Crystal record: YIrPO (P4/nmm)

YIrPO was built from YRuPO (P4/nmm) by replacing Ru by Ir.

How was it computed?
Structure relaxed by r2SCAN in our DFT code. Relaxed separately: PBEsol (our DFT code).

Computing times, on virtual CPUs of a shared AMD EPYC server
Method | k-points | One run
r2SCAN (our DFT code) | 10×10×5 | 73 s on 1 CPU
PBEsol (our DFT code) | 10×10×5 | 44 s on 1 CPU
rSCAN (VASP) | 10×10×5 | not given
rMS-RPBEl (VASP) | 10×10×5 | not given
HSE06 (our DFT code) | 8×8×4 | 86 s on 4 CPUs
One run is the wall time to compute the 8-atom cell from scratch, at fixed geometry with those k-points, plus any analysis of its bands, orbitals and charges, which differs between methods.

The formation energy's elemental references include orthorhombic P. The resistivity is only the part that phonons cause in a perfect, ordered crystal, by the Boltzmann equation with harmonic phonons and no thermal expansion. In tests, half of 74 compounds measured 1.1 to 2 times r2SCAN's value, or 1.2 to 2.1 times PBEsol's, in part from their defects. A quarter measured more, carbides often several times as much, and a few about a third less than was computed. Oxides are less sure: in IrO₂, both functionals give only about a quarter of a clean crystal's value. Spin-orbit coupling is left out, and can matter with Ir: in tests with Ta, W, Re, Ir and Pt, leaving it out put the resistivity 4 to 36% low. The mean over directions is the inverse of the mean conductivity, and is near a polycrystal's value.

What does the calculation predict?
Property | Method and value
Formation energy (eV/atom) | r2SCAN gives −2.169, PBEsol gives −2.029
Volume per atom (Å³) | r2SCAN gives 15.60, PBEsol gives 15.20
Resistivity from phonons at 300 K (mean over directions), in μΩ cm | r2SCAN gives 44.7, PBEsol gives 41.0
Bulk modulus (GPa) | PBEsol gives 133

It has no band gap in r2SCAN, and the states at the Fermi level are mainly P p and Ir d. It has none in HSE06 either.

What is known of its stability?
At 0 K, r2SCAN finds no imaginary vibration in a supercell of 144 atoms.

Where are the atoms?
The crystal is tetragonal (P4/nmm). Its primitive cell in POSCAR format:
YIrPO
1.0
3.9335 0 0
0 3.9335 0
0 0 8.0668
O P Y Ir
2 2 2 2
Direct
0 0 0.5
0.5 0.5 0.5
0.5 0 0.839
0 0.5 0.161
0.5 0 0.3661
0 0.5 0.6339
0 0 0
0.5 0.5 0